Relaxed structures: ScZrRu3Ni3

Hydrostatic pressure was applied to ScZrRu3Ni3. The atoms and the lattice relaxed at each pressure.

ScZrRu3Ni3 (P-4m2), relaxed in LDA (VASP):
{"group": "P-4m2", "cell": {"a": 3.812, "c": 7.335}, "sites": [["Ni", "1b", 0.5, 0.5, 0], ["Ni", "2g", 0, 0.5, 0.2417], ["Ru", "1c", 0.5, 0.5, 0.5], ["Ru", "2g", 0, 0.5, 0.7558], ["Sc", "1a", 0, 0, 0], ["Zr", "1d", 0, 0, 0.5]]}

ScZrRu3Ni3 (P-4m2), at 2.5 GPa, relaxed in PBEsol (GPAW):
{"group": "P-4m2", "cell": {"a": 3.823, "c": 7.378}, "sites": [["Ni", "1b", 0.5, 0.5, 0], ["Ni", "2g", 0, 0.5, 0.2423], ["Ru", "1c", 0.5, 0.5, 0.5], ["Ru", "2g", 0, 0.5, 0.7552], ["Sc", "1a", 0, 0, 0], ["Zr", "1d", 0, 0, 0.5]]}

ScZrRu3Ni3 (P-4m2), at 2.5 GPa, relaxed in LDA (VASP):
{"group": "P-4m2", "cell": {"a": 3.798, "c": 7.308}, "sites": [["Ni", "1b", 0.5, 0.5, 0], ["Ni", "2g", 0, 0.5, 0.2413], ["Ru", "1c", 0.5, 0.5, 0.5], ["Ru", "2g", 0, 0.5, 0.7563], ["Sc", "1a", 0, 0, 0], ["Zr", "1d", 0, 0, 0.5]]}

ScZrRu3Ni3 (P-4m2), at 5 GPa, relaxed in PBEsol (GPAW):
{"group": "P-4m2", "cell": {"a": 3.808, "c": 7.35}, "sites": [["Ni", "1b", 0.5, 0.5, 0], ["Ni", "2g", 0, 0.5, 0.2419], ["Ru", "1c", 0.5, 0.5, 0.5], ["Ru", "2g", 0, 0.5, 0.7556], ["Sc", "1a", 0, 0, 0], ["Zr", "1d", 0, 0, 0.5]]}

ScZrRu3Ni3 (P-4m2), at 5 GPa, relaxed in LDA (VASP):
{"group": "P-4m2", "cell": {"a": 3.785, "c": 7.282}, "sites": [["Ni", "1b", 0.5, 0.5, 0], ["Ni", "2g", 0, 0.5, 0.241], ["Ru", "1c", 0.5, 0.5, 0.5], ["Ru", "2g", 0, 0.5, 0.7567], ["Sc", "1a", 0, 0, 0], ["Zr", "1d", 0, 0, 0.5]]}

ScZrRu3Ni3 (P-4m2), at 7.5 GPa, relaxed in PBEsol (GPAW):
{"group": "P-4m2", "cell": {"a": 3.794, "c": 7.324}, "sites": [["Ni", "1b", 0.5, 0.5, 0], ["Ni", "2g", 0, 0.5, 0.2416], ["Ru", "1c", 0.5, 0.5, 0.5], ["Ru", "2g", 0, 0.5, 0.756], ["Sc", "1a", 0, 0, 0], ["Zr", "1d", 0, 0, 0.5]]}

ScZrRu3Ni3 (P-4m2), at 7.5 GPa, relaxed in LDA (VASP):
{"group": "P-4m2", "cell": {"a": 3.772, "c": 7.256}, "sites": [["Ni", "1b", 0.5, 0.5, 0], ["Ni", "2g", 0, 0.5, 0.2407], ["Ru", "1c", 0.5, 0.5, 0.5], ["Ru", "2g", 0, 0.5, 0.7571], ["Sc", "1a", 0, 0, 0], ["Zr", "1d", 0, 0, 0.5]]}
